Relaxed structures: TaWMoP3

One point defect at a time was put into TaWMoP3: W-on-Ta antisite (site 1 of 2); W vacancy (site 1 of 2); Ta interstitial. The perfect cell has 48 atoms. Its lattice was held, and the atoms relaxed.

A neutral W-on-Ta antisite (site 1 of 2) in TaWMoP3 (Pmm2), 48-atom cell, relaxed in r2SCAN:
{"group": "Fmm2", "cell": {"a": 6.52, "b": 12.881, "c": 33.995}, "sites": [["Mo", "4a", 0, 0, 0.0005], ["Mo", "4a", 0, 0, 0.5001], ["Mo", "8b", 0.25, 0.25, 0.4179], ["Mo", "8c", 0, 0.25, 0.5001], ["Mo", "8d", 0.2499, 0, 0.4179], ["P", "8c", 0, 0.1244, 0.7222], ["P", "8c", 0, 0.1248, 0.2229], ["P", "8c", 0, 0.125, 0.8908], ["P", "8c", 0, 0.125, 0.3908], ["P", "8c", 0, 0.125, 0.0552], ["P", "8c", 0, 0.1252, 0.5549], ["P", "16e", 0.2476, 0.1238, 0.6375], ["P", "16e", 0.2498, 0.125, 0.9728], ["P", "16e", 0.25, 0.125, 0.8047], ["Ta", "4a", 0, 0, 0.1665], ["Ta", "4a", 0, 0, 0.3339], ["Ta", "4a", 0, 0, 0.834], ["Ta", "8c", 0, 0.2493, 0.1665], ["Ta", "8c", 0, 0.2499, 0.8339], ["W", "4a", 0, 0, 0.6666], ["W", "8b", 0.25, 0.25, 0.0823], ["W", "8b", 0.25, 0.25, 0.2491], ["W", "8d", 0.2486, 0, 0.7492], ["W", "8d", 0.2491, 0, 0.5822]]}

A neutral W-on-Ta antisite (site 1 of 2) in TaWMoP3 (Pmm2), 48-atom cell, relaxed in PBEsol:
{"group": "Fmm2", "cell": {"a": 6.466, "b": 12.864, "c": 33.704}, "sites": [["Mo", "4a", 0, 0, 0.0003], ["Mo", "4a", 0, 0, 0.4999], ["Mo", "8b", 0.25, 0.25, 0.418], ["Mo", "8c", 0, 0.25, 0], ["Mo", "8d", 0.25, 0, 0.4179], ["P", "8c", 0, 0.1245, 0.7222], ["P", "8c", 0, 0.1247, 0.2228], ["P", "8c", 0, 0.125, 0.8909], ["P", "8c", 0, 0.125, 0.3909], ["P", "8c", 0, 0.125, 0.055], ["P", "8c", 0, 0.1252, 0.5547], ["P", "16e", 0.2477, 0.1239, 0.6375], ["P", "16e", 0.2498, 0.125, 0.9728], ["P", "16e", 0.2499, 0.125, 0.8049], ["Ta", "4a", 0, 0, 0.1664], ["Ta", "4a", 0, 0, 0.3341], ["Ta", "4a", 0, 0, 0.8341], ["Ta", "8c", 0, 0.2493, 0.1664], ["Ta", "8c", 0, 0.2499, 0.834], ["W", "4a", 0, 0, 0.6665], ["W", "8b", 0.25, 0.25, 0.0823], ["W", "8b", 0.25, 0.25, 0.2493], ["W", "8d", 0.2486, 0, 0.7493], ["W", "8d", 0.2491, 0, 0.5821]]}

A neutral W vacancy (site 1 of 2) in TaWMoP3 (Pmm2), 48-atom cell, relaxed in r2SCAN:
{"group": "Fmm2", "cell": {"a": 6.52, "b": 12.881, "c": 33.995}, "sites": [["Mo", "4a", 0, 0, 0.1689], ["Mo", "4a", 0, 0, 0.6682], ["Mo", "8b", 0.25, 0.25, 0.2506], ["Mo", "8c", 0, 0.2499, 0.6685], ["Mo", "8d", 0.249, 0, 0.2492], ["P", "8c", 0, 0.1227, 0.3863], ["P", "8c", 0, 0.1242, 0.7234], ["P", "8c", 0, 0.1247, 0.5552], ["P", "8c", 0, 0.1249, 0.0553], ["P", "8c", 0, 0.1258, 0.2235], ["P", "8c", 0, 0.1273, 0.8852], ["P", "16e", 0.2409, 0.1233, 0.8053], ["P", "16e", 0.2494, 0.125, 0.9726], ["P", "16e", 0.2499, 0.125, 0.1414], ["Ta", "8b", 0.25, 0.25, 0.0844], ["Ta", "8b", 0.25, 0.25, 0.4162], ["Ta", "8d", 0.2496, 0, 0.9157], ["Ta", "8d", 0.25, 0, 0.5845], ["W", "4a", 0, 0, 0.0001], ["W", "4a", 0, 0, 0.3309], ["W", "4a", 0, 0, 0.4997], ["W", "8c", 0, 0.2487, 0.8303], ["W", "8c", 0, 0.2497, 0.5002]]}

A neutral W vacancy (site 1 of 2) in TaWMoP3 (Pmm2), 48-atom cell, relaxed in PBEsol:
{"group": "Fmm2", "cell": {"a": 6.466, "b": 12.864, "c": 33.704}, "sites": [["Mo", "4a", 0, 0, 0.1691], ["Mo", "4a", 0, 0, 0.6684], ["Mo", "8b", 0.25, 0.25, 0.2508], ["Mo", "8c", 0, 0.2499, 0.6686], ["Mo", "8d", 0.2494, 0, 0.2493], ["P", "8c", 0, 0.1228, 0.3862], ["P", "8c", 0, 0.1246, 0.7235], ["P", "8c", 0, 0.1247, 0.5553], ["P", "8c", 0, 0.1249, 0.0554], ["P", "8c", 0, 0.1261, 0.2237], ["P", "8c", 0, 0.1264, 0.8846], ["P", "16e", 0.2382, 0.1221, 0.8055], ["P", "16e", 0.2494, 0.1251, 0.9723], ["P", "16e", 0.2499, 0.125, 0.1415], ["Ta", "8b", 0.25, 0.25, 0.0845], ["Ta", "8b", 0.25, 0.25, 0.4159], ["Ta", "8d", 0.2488, 0, 0.9155], ["Ta", "8d", 0.25, 0, 0.5846], ["W", "4a", 0, 0, 0.0001], ["W", "4a", 0, 0, 0.3307], ["W", "4a", 0, 0, 0.4996], ["W", "8c", 0, 0.2497, 0.8302], ["W", "8c", 0, 0.2497, 0.5001]]}

A neutral Ta interstitial in TaWMoP3 (Pmm2), 48-atom cell, relaxed in r2SCAN:
49
Lattice="0 -6.5205 0 6.4403 -3.2602 0 0 3.2602 16.9977" pbc="T T T"
P 1.708 -4.852 0.74
P 4.869 -8.037 0.832
P 1.578 -1.587 0.762
P 4.856 -4.842 0.927
Mo 2.933 -1.358 2.645
Mo 3.192 -5.142 2.736
Ta 0.303 -4.671 2.676
Mo 4.751 -2.99 2.721
Mo 0.066 -1.84 2.745
P 4.839 -6.935 3.734
P 1.454 -6.491 3.809
P 1.865 -3.193 3.768
P 4.857 -4.649 4.451
Ta 3.271 -6.408 5.63
Ta 0.03 -3.145 5.626
Ta 0.006 0.108 5.743
Ta 3.289 -3.154 5.752
P 1.649 -4.767 6.665
P 1.645 -1.509 6.667
P 4.869 -1.498 6.661
P 4.879 -4.832 6.812
W 0.041 -4.803 8.527
W 3.257 -1.541 8.528
W 3.25 -4.807 8.556
W 0.052 -1.542 8.566
P 1.644 -3.177 9.442
P 4.869 -3.168 9.437
P 1.655 0.086 9.443
P 4.87 -6.446 9.451
Ta 3.257 -3.186 11.339
Ta 0.039 0.075 11.339
Ta 0.037 -3.191 11.357
Ta 3.26 0.07 11.357
P 1.648 -4.82 12.313
P 4.868 -4.817 12.316
P 1.647 -1.559 12.315
P 4.868 -1.565 12.312
W 3.259 -4.839 14.177
W 0.035 -1.579 14.179
W 3.258 -1.566 14.176
W 0.037 1.695 14.17
P 1.653 -3.206 15.07
P 4.866 -3.2 15.072
P 1.639 0.057 15.068
P 4.865 0.053 15.075
Mo 0.004 -3.197 16.919
Mo 3.257 -3.227 16.931
Mo 0.034 0.039 16.934
Mo 3.286 0.073 16.922

A neutral Ta interstitial in TaWMoP3 (Pmm2), 48-atom cell, relaxed in PBEsol:
49
Lattice="0 -6.4664 0 6.432 -3.2332 0 0 3.2332 16.852" pbc="T T T"
P 1.71 -4.809 0.729
P 1.565 -1.571 0.744
P 4.86 -7.958 0.845
P 4.849 -4.809 0.917
Mo 2.923 -1.363 2.606
Mo 3.185 -5.106 2.709
Ta 0.309 -4.649 2.655
Mo 4.754 -2.975 2.71
Mo 0.071 -1.83 2.715
P 4.826 -6.912 3.696
P 1.866 -3.182 3.729
P 1.462 -6.458 3.776
P 4.854 -4.628 4.414
Ta 3.266 -6.351 5.58
Ta 0.035 -3.115 5.566
Ta 3.291 -3.12 5.691
Ta 0.003 0.115 5.682
P 1.647 -4.722 6.6
P 1.643 -1.493 6.603
P 4.866 -1.475 6.602
P 4.874 -4.787 6.754
W 0.042 -4.757 8.453
W 3.243 -4.763 8.48
W 0.056 -1.527 8.491
W 3.253 -1.522 8.452
P 4.864 -6.387 9.374
P 1.645 -3.146 9.366
P 4.862 -3.137 9.359
P 1.652 0.09 9.366
Ta 3.253 -3.156 11.246
Ta 0.038 0.077 11.245
Ta 0.037 -3.161 11.261
Ta 3.255 0.072 11.261
P 1.645 -4.777 12.208
P 4.861 -4.775 12.21
P 1.644 -1.543 12.209
P 4.862 -1.548 12.207
W 3.253 -4.796 14.057
W 0.034 -1.563 14.06
W 3.252 -1.553 14.057
W 0.035 1.681 14.053
P 1.646 -3.177 14.949
P 4.858 -3.173 14.946
P 1.64 0.058 14.948
P 4.856 0.054 14.953
Mo 6.428 -6.396 16.783
Mo 3.253 -3.203 16.785
Mo 0.03 0.035 16.787
Mo 3.284 0.079 16.79
